Crystal record: Hg2Mg5S6Te (R3m)

This crystal was built from Hg2Zn5S6Te (R3m; itself made from ZnS by substitution) by replacing Zn by Mg.

Method
PBEsol: plane-wave DFT (Quantum ESPRESSO), gave the structure
PET-OMat-S: machine-learned potential, relaxed for itself

Computing times, on virtual CPUs of a shared server
Method | k-points | One run
PBEsol (Quantum ESPRESSO) | 7×7×7 | 5.5 min on 16 CPUs
PET-OMat-S | n/a | under 1 s on 1 CPU
One run is the wall time to compute the 14-atom cell from scratch, at fixed geometry with those k-points, plus any analysis of its bands, orbitals and charges, which differs between methods.

The formation energy's elemental references include the S8 molecule.

Structure
The crystal is trigonal (R3m). Its primitive cell in fractional coordinates:
a, b, c = 4.119, 4.119, 23.673 Å; α, β, γ = 94.99°, 94.99°, 60°
S 0.964 0.964 0.892
S 0.2491 0.2491 0.7472
S 0.5336 0.5336 0.6008
S 0.8225 0.8225 0.4674
S 0.1108 0.1108 0.3324
S 0.6755 0.6755 0.0265
Mg 0.9985 0.9985 0.9955
Mg 0.8572 0.8572 0.5717
Mg 0.1455 0.1455 0.4366
Mg 0.434 0.434 0.3019
Mg 0.71 0.71 0.13
Te 0.3946 0.3946 0.1837
Hg 0.285 0.285 0.8549
Hg 0.5698 0.5698 0.7094

Hg has 4 S at 2.53 to 2.56 Å.

Properties
Property | Method and value
Formation energy (eV/atom) | PBEsol gives −0.952, PET-OMat-S gives −0.943
Volume per atom (Å³) | PBEsol gives 24.72, PET-OMat-S gives 25.63
Bulk modulus (GPa) | PET-OMat-S gives 49

It has no band gap in PBEsol.

Stability
At 0 K, PET-OMat-S finds no imaginary vibration in a supercell of 56 atoms.